Relaxed structures: LiAlPCl

In LiAlPCl, every Cl atom was replaced by F, Br or I. Each began in the structure of LiAlPCl, and the atoms and the lattice relaxed within its symmetry.

LiAlPBr (P63mc), held on the lattice of LiAlPCl, relaxed in PBEsol (Quantum ESPRESSO):
{"group": "P6_3mc", "cell": {"a": 4.122, "c": 12.231}, "sites": [["Al", "2b", "1/3", "2/3", 0.2854], ["Br", "2a", 0, 0, 0.1765], ["Li", "2a", 0, 0, 0.4526], ["P", "2b", "1/3", "2/3", 0.4605]]}
